Computed properties of CaPbNb2O6 (P4mm)

CaPbNb2O6 was modelled from CaPbTi2O6 (P4/mmm; itself made from PbTiO3 by substitution) by replacing Ti by Hf, then relaxing it anew from a structure of space group P4mm, then replacing Hf by Nb.

How was it computed?
The geometry is from PBEsol (VASP, 520 eV cutoff) under symmetry constraints. Values from the machine-learned potential SevenNet-l3i5 follow a separate relaxation.

Computing times, on virtual CPUs of a shared server
Method | k-points | One run
PBEsol (VASP) | 8×8×4 | 4.3 min on 1 CPU
SevenNet-l3i5 | n/a | under 1 s on 1 CPU
One run is the wall time to compute the 10-atom cell from scratch, at fixed geometry with those k-points, plus any analysis of its bands, orbitals and charges, which differs between methods.

A machine-learned potential finds that this structure, once disturbed, distorts and gains at least 29 meV per atom. The density of states is a broadened average over interpolated bands, and can be 20% or more from the value at the Fermi level itself.

What does the calculation predict?
Method | Formation energy (eV/atom) | Volume per atom (Å³) | Density of states at E_F (states/eV per atom)
PBEsol | −2.489 | 12.96 | 0.31
SevenNet-l3i5 | −2.304 | 13.54 | n/a

It has no band gap in PBEsol, and the states at the Fermi level are mainly Nb d.

What is known of its stability?
At 0 K, SevenNet-l3i5 finds it unstable, with imaginary vibration at the zone centre (down to 86i cm⁻¹).

Where are the atoms?
The crystal is tetragonal (P4mm). Its primitive cell in JSON:
{"lattice_angstrom": [[4.014, 0.0, 0.0], [0.0, 4.014, 0.0], [0.0, 0.0, 8.0413]], "species": ["O", "O", "O", "O", "O", "O", "Ca", "Nb", "Nb", "Pb"], "fractional": [[0.0, 0.5, 0.2288], [0.0, 0.5, 0.7478], [0.5, 0.0, 0.2288], [0.5, 0.0, 0.7478], [0.5, 0.5, 0.9933], [0.5, 0.5, 0.4922], [0.0, 0.0, 0.0316], [0.5, 0.5, 0.2402], [0.5, 0.5, 0.749], [0.0, 0.0, 0.5187]]}